Relaxed structures: Ag5As

Biaxial strain was applied to Ag5As in the (0001) plane. Positive strain is tensile. The atoms and the rest of the lattice relaxed, so that the only stress is the imposed one.

Ag5As (R32), -1.6% biaxial strain in the (0001) plane, relaxed in PBEsol (VASP):
{"group": "R32", "cell": {"a": 4.952, "c": 14.156}, "sites": [["Ag", "6c", 0, 0, 0.334], ["Ag", "9e", 0, 0.667, 0.5], ["As", "3a", 0, 0, 0]]}

Ag5As (R32), -0.8% biaxial strain in the (0001) plane, relaxed in PBEsol (VASP):
{"group": "R32", "cell": {"a": 4.992, "c": 14.034}, "sites": [["Ag", "6c", 0, 0, 0.334], ["Ag", "9e", 0, 0.6669, 0.5], ["As", "3a", 0, 0, 0]]}

Ag5As (R32), +0.8% biaxial strain in the (0001) plane, relaxed in PBEsol (VASP):
{"group": "R32", "cell": {"a": 5.073, "c": 13.796}, "sites": [["Ag", "6c", 0, 0, 0.3341], ["Ag", "9e", 0, 0.6666, 0.5], ["As", "3a", 0, 0, 0]]}

Ag5As (R32), +1.6% biaxial strain in the (0001) plane, relaxed in PBEsol (VASP):
{"group": "R32", "cell": {"a": 5.113, "c": 13.684}, "sites": [["Ag", "6c", 0, 0, 0.3342], ["Ag", "9e", 0, 0.6663, 0.5], ["As", "3a", 0, 0, 0]]}

Ag5As (R32), +1.6% biaxial strain in the (0001) plane, other dimensions held, relaxed in PBEsol (VASP):
{"group": "R32", "cell": {"a": 5.113, "c": 13.913}, "sites": [["Ag", "6c", 0, 0, 0.3341], ["Ag", "9e", 0, 0.6668, 0.5], ["As", "3a", 0, 0, 0]]}
